Relaxed structures from a DFT study of Sn on Y's site in YOF (R-3m)

They can include metastable forms and reference structures, such as a clean host or a free molecule. Learned potentials proposed many of the starting structures, and made any amorphous part.

A periodic cell (F22O22SnY21, net moment 1 μB), relaxed in DD-RSH-CAM:
66
Lattice="7.5924 -6.5752 0 -7.5924 -2.1917 6.2998 -1.8981 -7.6711 -6.2998" pbc="T T T"
F -0.004 -8.78 -5.624
Y 3.769 -13.141 -4.623
Y -1.894 -9.902 -4.614
Y 1.906 -9.857 -4.555
O -1.898 -7.667 -4.079
O 3.791 -11.007 -3.995
O 0 -10.944 -3.975
O 1.885 -7.656 -4.002
O 0.023 -13.146 -2.276
O -5.717 -9.871 -2.332
O 1.933 -9.865 -2.325
O 5.687 -9.853 -2.323
O -1.892 -9.768 -2.323
O -3.703 -6.632 -2.311
O -0.08 -6.639 -2.317
Sn -1.893 -7.679 -2.01
Y 5.686 -7.668 -1.759
Y 3.827 -10.96 -1.732
Y -3.82 -10.948 -1.738
Y 0.037 -10.941 -1.725
Y -5.676 -7.694 -1.732
Y 1.902 -7.695 -1.733
Y -0.031 -4.389 -1.729
F 1.95 -12.055 -0.737
F -5.695 -12.039 -0.703
F -1.906 -11.998 -0.749
F -7.574 -8.774 -0.694
F 3.791 -8.784 -0.7
F 1.854 -5.5 -0.742
F -0.024 -2.201 -0.695
F -3.981 -8.888 -0.6
F 0.196 -8.881 -0.592
F -1.895 -5.271 -0.599
F -1.887 -14.221 0.653
F -3.791 -11.027 0.734
F -0.006 -11.05 0.705
F 5.681 -7.676 0.675
F -5.737 -7.622 0.701
F 1.956 -7.618 0.722
F -3.84 -4.364 0.737
F 0.06 -4.364 0.717
F 3.763 -4.379 0.678
F -1.905 -7.657 0.917
Y -1.9 -12.065 1.742
Y -7.558 -8.752 1.682
Y -3.778 -8.757 1.738
Y 3.786 -8.768 1.738
Y -0.02 -8.745 1.737
Y -1.912 -5.493 1.745
Y -5.715 -5.468 1.76
Y 1.908 -5.474 1.77
O -1.894 -9.889 2.297
O 1.87 -9.851 2.297
O -7.602 -6.613 2.332
O -3.839 -6.562 2.319
O 3.827 -6.552 2.318
O 0.027 -6.545 2.316
O -1.879 -3.278 2.306
O -3.796 -8.771 4.008
O -0.018 -8.748 4.015
O -5.724 -5.466 4.013
O -1.914 -5.481 4.008
Y -3.821 -6.57 4.547
Y -0.001 -6.552 4.547
Y -5.713 -3.281 4.539
F -1.915 -7.659 5.618

A periodic cell (F22O22SnY21, charge -1), relaxed in DD-RSH-CAM:
66
Lattice="7.5924 -6.5752 0 -7.5924 -2.1917 6.2998 -1.8981 -7.6711 -6.2998" pbc="T T T"
F -0.001 -8.772 -5.621
Y 3.771 -13.141 -4.581
Y -1.892 -9.913 -4.577
Y 1.924 -9.864 -4.573
O 0.044 -10.955 -4.013
O 3.816 -10.968 -4.024
O -1.891 -7.68 -4.021
O 1.916 -7.686 -4.029
O -1.896 -9.987 -2.366
O -3.88 -6.529 -2.359
O 0.101 -6.527 -2.361
O 0.018 -13.147 -2.291
O 1.936 -9.869 -2.338
O 5.689 -9.846 -2.321
Sn -1.895 -7.68 -1.892
Y -3.811 -10.962 -1.753
Y 5.688 -7.674 -1.752
Y 0.027 -10.957 -1.745
Y 3.807 -10.956 -1.749
Y -5.691 -7.682 -1.75
Y 1.908 -7.682 -1.749
Y -0.016 -4.38 -1.742
F -5.702 -12.055 -0.704
F -1.896 -12.084 -0.696
F 1.887 -12.041 -0.682
F -7.585 -8.772 -0.706
F 3.797 -8.764 -0.696
F 1.916 -5.461 -0.68
F -0.017 -2.186 -0.696
F -4.023 -8.893 -0.605
F 0.226 -8.896 -0.609
F -1.896 -5.229 -0.59
F -1.886 -14.268 0.682
F -3.774 -11.014 0.694
F -0.031 -11.002 0.713
F 5.69 -7.67 0.685
F -5.741 -7.626 0.717
F 1.93 -7.63 0.709
F -3.867 -4.367 0.716
F 0.059 -4.365 0.722
F 3.815 -4.383 0.682
F -1.907 -7.657 1.013
Y -1.901 -12.054 1.733
Y -3.788 -8.757 1.735
Y 3.776 -8.774 1.728
Y -7.553 -8.747 1.723
Y -0.021 -8.749 1.735
Y -5.725 -5.464 1.746
Y -1.913 -5.487 1.741
Y 1.913 -5.477 1.747
O -1.905 -9.888 2.309
O 1.862 -9.852 2.298
O -7.615 -6.567 2.302
O 3.799 -6.588 2.287
O -3.851 -6.548 2.319
O 0.035 -6.542 2.319
O -1.922 -3.29 2.274
O -3.796 -8.761 4.002
O -0.015 -8.755 4.007
O -5.722 -5.461 4.013
O -1.909 -5.485 4.002
O -3.825 -2.21 3.96
Y -3.82 -6.568 4.548
Y -5.709 -3.278 4.548
Y 0.004 -6.561 4.552
F -1.905 -7.665 5.597
